Relaxed structures: AgNCO

In AgNCO, one C atom in 6 was replaced by Ge or Sb. All runs used one cell of 24 atoms, in which the atoms and the lattice relaxed.

Ge substituting for C in AgNCO (R-3), 1 in 6, relaxed in r2SCAN:
24
Lattice="-0.0551 0.1026 5.6223 -0.2587 -9.0709 1.7004 7.6193 -4.3768 -2.0411" pbc="T T T"
C 5.355 -6.679 -0.639
Ag 1.881 -1.945 0.064
N 5.017 -7.031 0.429
O 3.836 -3.703 0.359
C 6.499 -10.365 1.208
N 4.744 -3.818 1.163
O 4.677 -7.374 1.564
Ag 2.303 -8.23 1.655
Ag 0.363 -6.174 1.715
Ge 6.37 -4.014 1.843
O 1.088 -3.71 1.91
N 6.303 -9.91 2.274
N 0.91 -3.258 3.038
C 2.469 -9.675 3.206
O 6.099 -9.455 3.397
Ag 6.71 -6.958 3.422
Ag 4.606 -5.1 3.391
O 2.364 -5.865 3.642
C 0.745 -2.826 4.119
N 2.912 -9.791 4.288
N 2.04 -6.265 4.761
Ag 5.288 -11.432 5.327
O 3.378 -9.915 5.423
C 1.709 -6.648 5.821

Ge substituting for C in AgNCO (R-3), 1 in 6, relaxed in PBEsol:
24
Lattice="-0.0155 0.0808 5.6031 -0.0041 -8.9954 1.7293 7.9123 -4.5406 -1.9576" pbc="T T T"
C 5.62 -6.686 -0.674
Ag 1.832 -1.97 0.13
N 5.327 -7.126 0.385
O 3.947 -3.779 0.716
C 7.007 -10.54 1.246
N 4.935 -3.945 1.404
O 5.048 -7.56 1.498
Ag 2.635 -8.283 1.713
Ag 0.667 -6.295 1.845
Ge 6.681 -4.181 1.835
O 1.165 -3.72 1.963
N 6.726 -10.029 2.279
N 0.974 -3.244 3.071
C 2.842 -9.726 3.211
Ag 6.986 -6.898 3.338
O 6.433 -9.534 3.355
Ag 4.912 -5.144 3.458
O 2.645 -5.775 3.816
C 0.786 -2.777 4.145
N 3.355 -9.875 4.269
N 2.366 -6.241 4.916
Ag 5.878 -11.416 5.244
O 3.878 -10.03 5.365
C 2.065 -6.689 5.97

Sb substituting for C in AgNCO (R-3), 1 in 6, spin-polarized, relaxed in r2SCAN (doubtful):
24
Lattice="-0.0611 0.0922 5.7141 -0.2758 -9.3811 1.7581 7.4721 -4.5045 -2.0609" pbc="T T T"
C 5.283 -7.019 -0.509
O 3.554 -3.864 -0.001
Ag 1.685 -1.887 -0.038
N 4.973 -7.428 0.547
N 4.132 -3.807 1.064
C 6.451 -10.627 1.296
Ag 2.232 -8.54 1.672
O 4.65 -7.832 1.664
Sb 6.008 -4.17 1.753
Ag 0.531 -6.287 1.865
O 1.042 -3.784 1.956
N 6.277 -10.211 2.381
N 0.819 -3.31 3.065
C 2.366 -10.04 3.184
O 6.085 -9.782 3.517
Ag 6.465 -7.302 3.503
O 2.4 -6.034 3.839
Ag 4.791 -5.105 3.966
C 0.601 -2.855 4.128
N 2.823 -10.176 4.259
N 2.059 -6.471 4.935
O 3.294 -10.315 5.383
Ag 5.363 -11.794 5.514
C 1.738 -6.882 5.989

Sb substituting for C in AgNCO (R-3), 1 in 6, spin-polarized, relaxed in PBEsol:
24
Lattice="-0.0375 0.0682 5.694 -0.2763 -9.3172 1.7892 7.5476 -4.4582 -2.0038" pbc="T T T"
C 5.33 -6.879 -0.482
O 3.684 -3.759 -0.004
Ag 1.642 -1.903 -0.026
N 5.025 -7.353 0.561
N 4.206 -3.677 1.099
C 6.571 -10.597 1.365
Ag 2.258 -8.555 1.678
O 4.721 -7.82 1.651
Sb 6.014 -4.178 1.833
Ag 0.567 -6.348 1.946
O 1.031 -3.79 1.999
N 6.377 -10.146 2.444
C 2.413 -10.042 3.143
N 0.791 -3.305 3.091
Ag 6.488 -7.147 3.507
O 6.168 -9.69 3.559
O 2.422 -5.992 3.933
Ag 4.851 -4.995 4.091
N 2.905 -10.167 4.215
C 0.555 -2.831 4.154
N 2.106 -6.451 5.019
O 3.399 -10.286 5.324
Ag 5.483 -11.686 5.571
C 1.8 -6.888 6.079
